Hexagonal NbRh6Ge6 from first principles

The starting structure is that of TiCo6Ge6 (P6/mmm), with Ti replaced by Nb and Co replaced by Rh.

The DFT code relaxed the cell in PBEsol, with the DFT code's soft PAW datasets, plane waves to 420 eV, Gaussian smearing of 0.1 eV. That geometry also served for r2SCAN. A copy was also relaxed with the machine-learned potential MACE-MPA-0.

Computing times, on virtual CPUs of a shared Intel Xeon (Granite Rapids) server
Method | k-points | One run
PBEsol | 7×7×5 | 1.8 min on 1 CPU
r2SCAN | 7×7×5 | 4.1 min on 2 CPUs
MACE-MPA-0 | n/a | under 1 s on 1 CPU
One run is the wall time to compute the 13-atom cell from scratch, at fixed geometry with those k-points, plus any analysis of its bands, orbitals and charges, which differs between methods.

A machine-learned potential finds that this structure, once disturbed, distorts and gains at least 45 meV per atom. The density of states is a broadened average over interpolated bands, and can be 20% or more from the value at the Fermi level itself.

Hexagonal, P6/mmm (No. 191), with a = 5.351 Å, c = 7.850 Å
Ge 2c (1/3, 2/3, 0), 2d (1/3, 2/3, 1/2), 2e (0, 0, 0.335)
Nb 1a (0, 0, 0)
Rh 6i (0, 1/2, 0.249)

Property | Method and value
Formation energy (eV/atom) | PBEsol gives −0.423, MACE-MPA-0 gives −0.387
Volume per atom (Å³) | PBEsol gives 14.97, MACE-MPA-0 gives 15.60
Bulk modulus (GPa) | MACE-MPA-0 gives 187
Density of states within 0.4 eV of E_F (states/eV per atom) | PBEsol gives 0.47, r2SCAN gives 0.42

It has no band gap in PBEsol, and the states at the Fermi level are mainly Rh d and Nb d.

At 0 K, MACE-MPA-0 finds it unstable, with imaginary vibration at the zone centre (down to 103i cm⁻¹).